Relaxed structures: Ba2HgSbBi

In Ba2HgSbBi, one Sb atom in 6 was replaced by S, Ge or Se. All runs used one cell of 30 atoms, in which the atoms and the lattice relaxed.

Ba2HgSbBi (started in Cmc21), relaxed in HSE06:
{"group": "Cc", "cell": {"a": 4.961, "b": 18.661, "c": 8.423, "beta": 90.01}, "sites": [["Ba", "4a", 0, 0.2028, 0.6694], ["Ba", "4a", 0.0001, 0.0281, 0.9986], ["Bi", "4a", 0.4999, 0.3297, 0.7604], ["Hg", "4a", 0.5, 0.0901, 0.3465], ["Sb", "4a", 0, 0.4355, 0.2068]]}

S substituting for Sb in Ba2HgSbBi (Cmc21), 1 in 6, relaxed in r2SCAN:
30
Lattice="-4.9544 -0.0294 8.2529 -7.4601 -9.4455 0.0153 7.4477 -9.4356 0.0418" pbc="T T T"
Ba 2.573 -9.946 0.081
Ba 0.204 -0.362 0.072
Ba -2.773 -9.841 0.152
Hg -4.956 -6.952 0.803
Hg 5.008 -7.733 1.259
Hg -0.047 -7.873 1.422
Bi 2.456 -6.319 1.956
Bi -0.02 -15.702 2.167
Bi -2.458 -6.297 2.206
S -4.992 -10.83 2.31
Sb -0.064 -10.77 2.373
Sb -2.386 -1.278 2.366
Ba -2.649 -13.268 2.55
Ba 0.157 -3.777 2.602
Ba 2.489 -13.224 2.84
Ba -7.216 -9.181 4.126
Ba 2.471 -8.975 4.124
Ba -2.695 -9.272 4.161
Hg -2.49 -1.692 5.342
Hg 0.035 -11.159 5.471
Bi -2.474 -12.704 6.103
Bi -7.539 -12.657 6.235
Hg -5.006 -11.239 6.29
Sb -9.884 -8.087 6.326
Bi -4.917 -3.172 6.271
Sb 0.012 -8.261 6.478
Sb -4.998 -8.287 6.636
Ba -2.487 -5.757 6.692
Ba -5.03 -15.063 6.838
Ba -7.371 -5.618 6.842

S substituting for Sb in Ba2HgSbBi (Cmc21), 1 in 6, relaxed in PBEsol:
30
Lattice="-4.8967 -0.0187 8.0397 -7.3757 -9.2919 0.0017 7.3631 -9.2818 0.0305" pbc="T T T"
Ba 2.541 -9.776 0.069
Ba -2.751 -9.669 0.138
Ba 0.214 -0.336 0.067
Hg -4.902 -6.844 0.786
Hg 4.959 -7.637 1.246
Hg -0.055 -7.746 1.385
Bi 2.43 -6.209 1.896
Bi -0.029 -15.413 2.124
S -4.934 -10.653 2.246
Bi -2.424 -6.165 2.18
Sb -0.073 -10.611 2.286
Sb -2.35 -1.254 2.295
Ba -2.634 -13.05 2.438
Ba 0.17 -3.708 2.501
Ba 2.463 -12.997 2.726
Ba -2.669 -9.132 4.043
Ba -7.113 -9.036 3.999
Ba 2.433 -8.845 4
Hg -2.454 -1.605 5.238
Hg 0.03 -10.978 5.317
Bi -2.441 -12.529 5.96
Bi -7.467 -12.459 6.076
Hg -4.95 -11.062 6.129
Sb -9.763 -7.92 6.105
Bi -4.851 -3.117 6.126
Sb 0.008 -8.117 6.291
Sb -4.941 -8.138 6.462
Ba -2.463 -5.658 6.461
Ba -4.985 -14.816 6.621
Ba -7.27 -5.518 6.646

S substituting for Sb in Ba2HgSbBi (Cmc21), 1 in 6, relaxed in HSE06:
30
Lattice="-4.9369 -0.0313 8.274 -7.4351 -9.4272 0.0167 7.4256 -9.4196 0.0467" pbc="T T T"
Ba 2.568 -9.946 0.086
Ba -2.767 -9.84 0.149
Ba 0.201 -0.374 0.063
Hg -4.941 -6.947 0.806
Hg 4.992 -7.735 1.288
Hg -0.047 -7.864 1.429
Bi 2.448 -6.313 1.939
Bi -0.02 -15.667 2.157
Bi -2.449 -6.284 2.19
S -4.973 -10.803 2.319
Sb -0.063 -10.739 2.402
Sb -2.377 -1.256 2.391
Ba -2.644 -13.241 2.583
Ba 0.166 -3.762 2.619
Ba 2.485 -13.199 2.862
Ba -7.182 -9.14 4.127
Ba 2.46 -8.938 4.137
Ba -2.684 -9.239 4.168
Hg -2.476 -1.666 5.363
Hg 0.035 -11.136 5.494
Bi -2.463 -12.69 6.116
Bi -7.516 -12.633 6.228
Hg -4.987 -11.233 6.294
Bi -4.895 -3.159 6.263
Sb -9.85 -8.075 6.35
Sb 0.014 -8.265 6.521
Sb -4.978 -8.304 6.671
Ba -2.479 -5.756 6.718
Ba -5.023 -15.039 6.866
Ba -7.33 -5.612 6.863

Ge substituting for Sb in Ba2HgSbBi (Cmc21), 1 in 6, relaxed in r2SCAN:
30
Lattice="-4.9561 0.0177 8.3771 -7.4339 -9.3812 -0.0196 7.4341 -9.3814 -0.0198" pbc="T T T"
Ba -2.482 -9.861 0.02
Ba 2.453 -9.86 0.004
Ba 0.03 -0.481 0.048
Hg -0.016 -7.563 1.198
Hg 4.966 -7.665 1.277
Hg -4.948 -7.918 1.614
Bi 0.016 -15.572 2.011
Bi 2.489 -6.163 2.02
Bi -2.502 -6.173 2.071
Ge -4.949 -10.621 2.346
Sb 0.003 -10.582 2.441
Sb 4.948 -10.593 2.429
Ba 2.466 -13.166 2.743
Ba -2.476 -13.14 2.687
Ba 0.01 -3.754 2.703
Ba -7.417 -8.895 4.211
Ba -2.501 -8.909 4.213
Ba 2.483 -8.852 4.204
Hg -4.963 -11.235 5.008
Hg 0.002 -11.106 5.436
Hg -2.474 -1.651 5.507
Bi -7.411 -12.531 6.195
Bi -2.505 -12.532 6.195
Bi -4.951 -3.159 6.252
Sb -9.905 -8.146 6.641
Sb -4.964 -8.089 6.636
Sb 0 -8.148 6.629
Ba -4.949 -14.954 6.901
Ba -7.451 -5.56 6.935
Ba -2.469 -5.556 6.884

Ge substituting for Sb in Ba2HgSbBi (Cmc21), 1 in 6, relaxed in PBEsol:
30
Lattice="-4.9159 0.0027 8.1941 -7.3734 -9.176 -0.0027 7.374 -9.1765 -0.0029" pbc="T T T"
Ba -2.481 -9.655 0.049
Ba 2.446 -9.645 0.025
Ba 0.036 -0.477 0.056
Hg -0.018 -7.5 1.254
Hg 4.929 -7.53 1.284
Hg -4.911 -7.703 1.509
Bi 0.002 -15.211 2.002
Bi -2.462 -6.026 2.021
Bi 2.462 -6.045 1.968
Ge -4.915 -10.38 2.349
Sb 0.002 -10.369 2.401
Sb 4.915 -10.384 2.395
Ba -2.489 -12.861 2.629
Ba 0.039 -3.684 2.635
Ba 2.452 -12.9 2.655
Ba -7.362 -8.703 4.127
Ba -2.481 -8.716 4.122
Ba 2.47 -8.678 4.136
Hg -4.923 -10.883 5.046
Hg -0.003 -10.831 5.373
Hg -2.448 -1.623 5.394
Bi -7.357 -12.288 6.085
Bi -2.477 -12.287 6.08
Bi -4.911 -3.114 6.096
Sb -9.825 -7.955 6.531
Sb -4.927 -7.976 6.5
Sb 0.005 -7.977 6.497
Ba -2.459 -5.444 6.705
Ba -4.913 -14.614 6.76
Ba -7.375 -5.439 6.755

Ge substituting for Sb in Ba2HgSbBi (Cmc21), 1 in 6, relaxed in HSE06:
30
Lattice="-4.9389 0.0179 8.4151 -7.4089 -9.3324 -0.0206 7.4091 -9.3326 -0.0198" pbc="T T T"
Ba -2.47 -9.834 0.013
Ba 2.444 -9.836 -0.004
Ba 0.028 -0.501 0.045
Hg -0.013 -7.544 1.206
Hg 4.945 -7.641 1.286
Hg -4.931 -7.864 1.593
Bi 0.013 -15.493 1.991
Bi -2.493 -6.141 2.048
Bi 2.481 -6.133 2.003
Ge -4.933 -10.556 2.372
Sb 0.004 -10.513 2.465
Sb 4.93 -10.525 2.454
Ba -2.465 -13.072 2.714
Ba 0.008 -3.736 2.734
Ba 2.458 -13.096 2.772
Ba -7.397 -8.826 4.226
Ba -2.486 -8.836 4.228
Ba 2.475 -8.784 4.223
Hg -4.944 -11.139 5.057
Hg 0.002 -11.033 5.464
Hg -2.467 -1.637 5.534
Bi -7.387 -12.467 6.193
Bi -2.493 -12.469 6.191
Bi -4.937 -3.143 6.251
Sb -9.872 -8.122 6.685
Sb -4.946 -8.065 6.679
Sb 0.001 -8.119 6.675
Ba -4.93 -14.876 6.949
Ba -2.463 -5.528 6.936
Ba -7.425 -5.536 6.982

Se substituting for Sb in Ba2HgSbBi (Cmc21), 1 in 6, relaxed in r2SCAN:
30
Lattice="-4.9756 -0.0264 8.3028 -7.4857 -9.4322 0.0158 7.475 -9.4236 0.0361" pbc="T T T"
Ba 0.158 -0.369 0.048
Ba 2.573 -9.931 0.078
Ba -2.726 -9.823 0.124
Hg -4.979 -6.983 0.801
Hg 5.014 -7.723 1.268
Hg -0.032 -7.851 1.415
Bi 2.468 -6.305 1.982
Bi -0.011 -15.691 2.145
Bi -2.478 -6.296 2.172
Se -5.008 -10.833 2.343
Sb -0.056 -10.749 2.389
Sb -2.409 -1.275 2.382
Ba -2.609 -13.282 2.612
Ba 0.098 -3.82 2.652
Ba 2.497 -13.218 2.844
Ba -2.651 -9.204 4.203
Ba -7.293 -9.132 4.17
Ba 2.475 -8.967 4.151
Hg -2.504 -1.706 5.37
Hg 0.032 -11.142 5.496
Bi -2.479 -12.679 6.152
Bi -7.555 -12.63 6.256
Hg -5.014 -11.204 6.26
Bi -4.944 -3.172 6.281
Sb -9.933 -8.085 6.375
Sb 0.005 -8.235 6.521
Sb -5.006 -8.255 6.657
Ba -2.495 -5.717 6.787
Ba -5.046 -15.032 6.878
Ba -7.406 -5.602 6.889

Se substituting for Sb in Ba2HgSbBi (Cmc21), 1 in 6, relaxed in PBEsol:
30
Lattice="-4.9194 -0.0158 8.092 -7.4008 -9.2752 0.0039 7.391 -9.2673 0.0239" pbc="T T T"
Ba 0.163 -0.348 0.047
Ba 2.537 -9.764 0.064
Ba -2.696 -9.656 0.108
Hg -4.923 -6.895 0.803
Hg 4.96 -7.626 1.255
Hg -0.037 -7.721 1.37
Bi 2.442 -6.187 1.921
Bi -0.021 -15.396 2.095
Bi -2.442 -6.161 2.143
Se -4.948 -10.645 2.289
Sb -0.062 -10.586 2.309
Sb -2.378 -1.252 2.316
Ba -2.591 -13.061 2.506
Ba 0.109 -3.749 2.55
Ba 2.47 -12.991 2.737
Ba -7.2 -8.975 4.047
Ba 2.438 -8.827 4.029
Ba -2.619 -9.053 4.086
Hg 0.028 -10.956 5.345
Hg -2.471 -1.619 5.273
Bi -2.446 -12.497 6.005
Bi -7.479 -12.43 6.095
Hg -4.956 -11.02 6.061
Bi -4.882 -3.119 6.142
Sb -9.816 -7.923 6.169
Sb 0.003 -8.089 6.341
Sb -4.949 -8.101 6.48
Ba -2.469 -5.614 6.558
Ba -4.997 -14.778 6.666
Ba -7.311 -5.5 6.697

Se substituting for Sb in Ba2HgSbBi (Cmc21), 1 in 6, relaxed in HSE06:
30
Lattice="-4.9589 -0.0277 8.3293 -7.4608 -9.4092 0.0172 7.4523 -9.4023 0.039" pbc="T T T"
Ba 0.155 -0.385 0.04
Ba 2.565 -9.928 0.082
Ba -2.717 -9.82 0.118
Hg -4.964 -6.985 0.808
Hg 4.997 -7.728 1.301
Hg -0.031 -7.839 1.42
Bi 2.461 -6.294 1.963
Bi -0.013 -15.647 2.128
Bi -2.469 -6.278 2.154
Se -4.988 -10.799 2.355
Sb -0.057 -10.712 2.42
Sb -2.401 -1.252 2.409
Ba -2.604 -13.25 2.651
Ba 0.105 -3.807 2.672
Ba 2.491 -13.187 2.865
Ba -2.64 -9.161 4.211
Ba -7.261 -9.083 4.172
Ba 2.462 -8.924 4.165
Hg -2.491 -1.671 5.401
Hg 0.029 -11.11 5.526
Bi -2.469 -12.657 6.166
Bi -7.531 -12.6 6.249
Hg -4.994 -11.19 6.256
Bi -4.923 -3.157 6.274
Sb -9.899 -8.071 6.405
Sb 0.006 -8.234 6.568
Sb -4.987 -8.265 6.695
Ba -2.487 -5.709 6.818
Ba -5.041 -14.999 6.911
Ba -7.367 -5.59 6.917
